Relaxed structures: Cd5HgSe6

Hydrostatic pressure was applied to Cd5HgSe6. The atoms and the lattice relaxed at each pressure.

Cd5HgSe6 (P-3m1), unstable to distortion according to a learned potential, relaxed in PBEsol (GPAW):
{"group": "P-3m1", "cell": {"a": 3.974, "c": 19.614}, "sites": [["Cd", "1b", 0, 0, 0.5], ["Cd", "2d", "1/3", "2/3", 0.1684], ["Cd", "2d", "1/3", "2/3", 0.6657], ["Hg", "1a", 0, 0, 0], ["Se", "2c", 0, 0, 0.2514], ["Se", "2d", "1/3", "2/3", 0.4171], ["Se", "2d", "1/3", "2/3", 0.914]]}

Cd5HgSe6 (P-3m1), at 0.5 GPa, relaxed in PBEsol (GPAW):
{"group": "P-3m1", "cell": {"a": 3.965, "c": 19.57}, "sites": [["Cd", "1b", 0, 0, 0.5], ["Cd", "2d", "1/3", "2/3", 0.1684], ["Cd", "2d", "1/3", "2/3", 0.6657], ["Hg", "1a", 0, 0, 0], ["Se", "2c", 0, 0, 0.2514], ["Se", "2d", "1/3", "2/3", 0.4171], ["Se", "2d", "1/3", "2/3", 0.914]]}

Cd5HgSe6 (P-3m1), at 1 GPa, relaxed in PBEsol (GPAW):
{"group": "P-3m1", "cell": {"a": 3.957, "c": 19.518}, "sites": [["Cd", "1b", 0, 0, 0.5], ["Cd", "2d", "1/3", "2/3", 0.1684], ["Cd", "2d", "1/3", "2/3", 0.6657], ["Hg", "1a", 0, 0, 0], ["Se", "2c", 0, 0, 0.2514], ["Se", "2d", "1/3", "2/3", 0.4171], ["Se", "2d", "1/3", "2/3", 0.914]]}

Cd5HgSe6 (P-3m1), at 2 GPa, relaxed in PBEsol (GPAW):
{"group": "P-3m1", "cell": {"a": 3.94, "c": 19.425}, "sites": [["Cd", "1b", 0, 0, 0.5], ["Cd", "2d", "1/3", "2/3", 0.1684], ["Cd", "2d", "1/3", "2/3", 0.6657], ["Hg", "1a", 0, 0, 0], ["Se", "2c", 0, 0, 0.2514], ["Se", "2d", "1/3", "2/3", 0.4171], ["Se", "2d", "1/3", "2/3", 0.914]]}
